Computed properties of FeNbS4 (Pm)

FeNbS4 was derived from FeNbTe4 (Pm; itself made from WTe2 by substitution) by replacing Te by S.

Structure relaxed by rev-vdW-DF2 in the program VASP.

Computing times, on virtual CPUs of a shared server
Method | k-points | One run
rev-vdW-DF2 (VASP) | 6×10×3 | not given
MS2 (GPAW) | 6×10×3 | 7.8 min on 8 CPUs
One run is the wall time to compute the 12-atom cell from scratch, at fixed geometry with those k-points, plus any analysis of its bands, orbitals and charges, which differs between methods.

The density of states is a broadened average over interpolated bands, and can be 20% or more from the value at the Fermi level itself. The properties listed below are for a state with no moment on Fe. The formation energy's elemental references include the S8 molecule.

The crystal is monoclinic (Pm). Its primitive cell in extended XYZ format, in Å:
12
Lattice="0 5.5521 -0.0071 3.2797 0 0 0 0.0546 -11.3721" pbc="T T T"
Fe 1.64 0.206 -5.761
Fe 0 3.5 -5.764
Nb 0 5.118 -0.114
Nb 1.64 2.339 -0.091
S 1.64 4.261 -9.881
S 0 1.376 -4.673
S 1.64 4.138 -4.347
S 0 1.485 -9.867
S 0 5.118 -7.187
S 1.64 0.482 -1.708
S 0 3.239 -1.69
S 1.64 2.33 -6.85

Property | rev-vdW-DF2
Formation energy (eV/atom) | −0.848
Volume per atom (Å³) | 17.26
Density of states within 0.4 eV of E_F (states/eV per atom) | 0.49

It has no band gap in rev-vdW-DF2, and the states at the Fermi level are mainly Fe d, Nb d and S p.